Relaxed structures: Ti3InN

In Ti3InN, one In atom in 6 was replaced by Si or Pb. All runs used one cell of 30 atoms, in which the atoms and the lattice relaxed.

Ti3InN (C2/m), relaxed in PBEsol:
{"group": "C2/m", "cell": {"a": 9.79, "b": 4.137, "c": 8.002, "beta": 115.2}, "sites": [["In", "4i", 0.1138, 0.5, 0.4279], ["N", "4i", 0.1213, 0, 0.9323], ["Ti", "4i", 0.1101, 0, 0.1828], ["Ti", "4i", 0.1326, 0, 0.6826], ["Ti", "4i", 0.146, 0.5, 0.9452]]}

Si substituting for In in Ti3InN (C2/m), 1 in 6, relaxed in r2SCAN:
30
Lattice="-4.9187 -6.2035 -0.0297 -4.9187 6.2035 -0.0297 3.3877 0 -7.2181" pbc="T T T"
Ti -3.155 -4.122 -6.855
Ti -3.163 0 -6.875
Ti -3.155 4.122 -6.855
N -2.967 -2.069 -6.763
N -2.967 2.069 -6.763
N 1.97 0 -6.718
Ti -1.089 -2.084 -5.932
Ti -5.979 0 -5.914
Ti -1.089 2.084 -5.932
Ti -3.953 -1.884 -4.893
Ti 1.026 0 -4.909
Ti -3.953 1.884 -4.893
In -1.82 0 -4.209
In -1.893 -4.104 -4.128
In -1.893 4.104 -4.128
In -4.609 -4.09 -3.133
Si -4.504 0 -3.051
In -4.609 4.09 -3.133
Ti -7.396 0 -2.375
Ti -2.569 -1.939 -2.34
Ti -2.569 1.939 -2.34
Ti -5.353 -1.908 -1.418
Ti -5.353 1.908 -1.418
Ti -0.456 0 -1.335
N -8.415 0 -0.561
N -3.49 -2.079 -0.508
N -3.49 2.079 -0.508
Ti -3.279 -4.142 -0.434
Ti -3.296 0 -0.405
Ti -3.279 4.142 -0.434

Si substituting for In in Ti3InN (C2/m), 1 in 6, relaxed in PBEsol:
30
Lattice="-4.8762 -6.1856 -0.0303 -4.8762 6.1856 -0.0303 3.357 0 -7.1362" pbc="T T T"
Ti -3.127 -4.109 -6.777
Ti -3.135 0 -6.797
Ti -3.127 4.109 -6.777
N -2.947 -2.061 -6.691
N -2.947 2.061 -6.691
N 1.949 0 -6.647
Ti -1.085 -2.082 -5.862
Ti -1.085 2.082 -5.862
Ti -5.934 0 -5.846
Ti -3.917 -1.883 -4.838
Ti 1.019 0 -4.847
Ti -3.917 1.883 -4.838
In -1.802 0 -4.168
In -1.875 -4.093 -4.082
In -1.875 4.093 -4.082
In -4.573 -4.077 -3.097
In -4.573 4.077 -3.097
Si -4.459 0 -3.014
Ti -7.334 0 -2.356
Ti -2.549 -1.932 -2.319
Ti -2.549 1.932 -2.319
Ti -5.303 -1.913 -1.4
Ti -5.303 1.913 -1.4
Ti -0.447 0 -1.323
N -8.339 0 -0.554
N -3.458 -2.07 -0.5
N -3.458 2.07 -0.5
Ti -3.257 -4.127 -0.436
Ti -3.271 0 -0.396
Ti -3.257 4.127 -0.436

Pb substituting for In in Ti3InN (C2/m), 1 in 6, relaxed in r2SCAN:
30
Lattice="-4.9533 -6.1845 0.026 -4.9533 6.1845 0.026 3.4934 0 -7.4123" pbc="T T T"
Ti -3.1 -4.121 -6.973
Ti -3.108 0 -6.978
Ti -3.1 4.121 -6.973
N -2.893 -2.061 -6.872
N 2.068 0 -6.9
N -2.893 2.061 -6.872
Ti -0.987 -2.071 -6.047
Ti -5.942 0 -6.016
Ti -0.987 2.071 -6.047
Ti -3.877 -2.023 -5.05
Ti 1.101 0 -5.068
Ti -3.877 2.023 -5.05
In -1.858 -4.1 -4.225
In -1.753 0 -4.234
In -1.858 4.1 -4.225
In -4.591 -4.112 -3.154
In -4.591 4.112 -3.154
Pb -4.595 0 -3.118
Ti -2.524 -2.046 -2.309
Ti -7.497 0 -2.293
Ti -2.524 2.046 -2.309
Ti -5.436 -2.07 -1.305
Ti -0.473 0 -1.345
Ti -5.436 2.07 -1.305
N -3.523 -2.062 -0.485
N -8.48 0 -0.465
N -3.523 2.062 -0.485
Ti -3.316 -4.123 -0.39
Ti -3.307 0 -0.366
Ti -3.316 4.123 -0.39

Pb substituting for In in Ti3InN (C2/m), 1 in 6, relaxed in PBEsol:
30
Lattice="-4.9087 -6.1821 0.0094 -4.9087 6.1821 0.0094 3.4379 0 -7.2978" pbc="T T T"
Ti -3.095 -4.12 -6.884
Ti -3.099 0 -6.895
Ti -3.095 4.12 -6.884
N -2.896 -2.06 -6.792
N 2.022 0 -6.8
N -2.896 2.06 -6.792
Ti -1.013 -2.073 -5.963
Ti -1.013 2.073 -5.963
Ti -5.92 0 -5.947
Ti -3.857 -2.026 -4.981
Ti 1.077 0 -4.979
Ti -3.857 2.026 -4.981
In -1.855 -4.099 -4.177
In -1.756 0 -4.195
In -1.855 4.099 -4.177
In -4.561 -4.111 -3.118
Pb -4.561 0 -3.081
In -4.561 4.111 -3.118
Ti -2.514 -2.042 -2.297
Ti -7.441 0 -2.3
Ti -2.514 2.042 -2.297
Ti -5.375 -2.074 -1.309
Ti -0.46 0 -1.331
Ti -5.375 2.074 -1.309
N -3.486 -2.062 -0.484
N -8.399 0 -0.482
N -3.486 2.062 -0.484
Ti -3.286 -4.123 -0.397
Ti -3.282 0 -0.366
Ti -3.286 4.123 -0.397
